Ga4Al3Sb2As5 (R3m)

Ga4Al3Sb2As5 was modelled from Ga4Al3P2As5 (R3m; itself made from GaAs by substitution) by replacing P by Sb.

Method
We optimised the atoms and lattice with plane-wave r2SCAN in VASP, keeping the symmetry. We then ran the hybrid HSE06 (VASP) on the result. For comparison we relaxed it with PBEsol (VASP) and the machine-learned potential PET-OMAD-S.

Computing times, on virtual CPUs of a shared Intel Xeon server
Method | k-points | One run
r2SCAN (VASP) | 8×8×8 | 3.4 min on 16 CPUs
PBEsol (VASP) | 8×8×8 | 2.5 min on 12 CPUs
mTASK (VASP) | 8×8×8 | 8.3 min on 8 CPUs
HSE06 (VASP) | 4×4×4 | 72 min on 16 CPUs
PET-OMAD-S | n/a | under 1 s on 1 CPU
One run is the wall time to compute the 14-atom cell from scratch, at fixed geometry with those k-points, plus any analysis of its bands, orbitals and charges, which differs between methods. Semilocal runs correct the energies, forces and stresses of HSE06 (VASP) for a coarse k-mesh, and a single run's time leaves them out.

Spin-orbit coupling is left out of the properties listed below, though the crystal holds Sb. The HSE06 k-mesh is coarse, which can put its gap about 0.1 eV off.

Structure
The crystal is trigonal (R3m). Its primitive cell in extended XYZ format, in Å:
14
Lattice="2.0552 3.5597 0 -2.0552 3.5597 0 0 -2.3732 23.5455" pbc="T T T"
Al 0 4.746 23.521
Al 0 2.373 16.642
Al 0 4.746 3.678
Sb 0 4.746 20.862
Sb 0 4.746 1.011
Ga 0 0 19.861
Ga 0 4.746 13.393
Ga 0 0 10.157
Ga 0 2.373 6.915
As 0 0 17.406
As 0 2.373 14.18
As 0 4.746 10.935
As 0 0 7.697
As 0 2.373 4.446

Stability
At 0 K, PET-OMAD-S finds no imaginary vibration in a supercell of 56 atoms.

Properties
Method | Band gap (eV) | Formation energy (eV/atom) | Volume per atom (Å³) | Bulk modulus (GPa)
r2SCAN | 0.23 | −0.406 | 24.61 | n/a
HSE06 | 0.63 | n/a | n/a | n/a
PBEsol | 0.00 | −0.257 | 24.53 | n/a
PET-OMAD-S | n/a | −0.261 | 24.46 | 58

The r2SCAN gap is so narrow that the bands may be crossed or inverted.